Orthorhombic Co2AuGe2 from first principles

The starting structure is that of CuCo2Ge2 (Pmma), with Cu replaced by Au.

Method
VASP relaxed the atoms and the lattice in PBE, with PBE PAW potentials (Co, Ge_d, Au), a 520 eV cutoff, Gaussian smearing of 0.1 eV and 5×7×4 k-points along the computed cell's own vectors. The spins are collinear and spin–orbit coupling is left out, so no moment has an orbital part. An atom's moment is the part within a sphere round it, so the atoms' moments needn't add up to the cell's. In a test, a search of spin orders like the one below ended with antiparallel spins for three in four known antiferromagnets, and with parallel ones for seven in eight ferromagnets.

Computing times, on virtual CPUs of a shared server
Method | k-points | Work | Runs | Total CPU time
PBE (VASP) | 5×7×4 | 1 cell of 10 atoms, relaxed | 18 | 7.3 h
A total includes any relaxation, mostly from another method's geometry, and further runs for band edges, spin states, other properties or references, whose cells and meshes can differ.

A machine-learned potential finds that the relaxed structure, once disturbed, distorts and gains about 19 meV per atom or more. The PBE formation energy is against the pure elements, each relaxed by the same method, and has no fitted corrections. In a test on known compounds, such values lay typically 0.05 eV per atom from measured enthalpies, and over 0.18 in one case of ten. It doesn't show whether the crystal is stable against other compounds.

Structure
The crystal is orthorhombic (Pmma). Its 10-atom cell in POSCAR format:
Co2AuGe2
1.0
5.2151 0 0
0 3.8526 0
0 0 7.2286
Co Ge Au
4 4 2
Direct
0.75 0.5 0.196
0.25 0.5 0.804
0 0.5 0.5
0.5 0.5 0.5
0.75 0 0.3952
0.25 0 0.6048
0.75 0.5 0.7851
0.25 0.5 0.2149
0.5 0 0
0 0 0

Spin moments in μB, in the same order of atoms:
PBE: 0.09 0.09 0.04 0.04 0.00 0.00 0.00 0.00 0.00 0.00

Results
Property | Method and value
Net spin moment of the 10-atom cell | PBE gives 0.25 μB
Formation energy | PBE gives −0.069 eV/atom
Volume | PBE gives 14.52 Å³ per atom

In PBE the state given has no atom with a moment of 0.1 μB or more, and no gap or one of under 0.1 eV. Its spins started with sizes of 2.5 μB on Co. The crystal was first relaxed from a start with parallel spins, and two other patterns of signs were then tried at that geometry. The first state is the one given. The nearest other had no atom with a moment of 0.1 μB or more, with a net moment of 0.00 μB for this cell, and lay within 1 meV per atom of Co of it, above or below. So small a difference leaves the true order open. The relaxation kept the symmetry of the atoms and their starting spins. Any distortions of under 0.02 Å were then averaged out.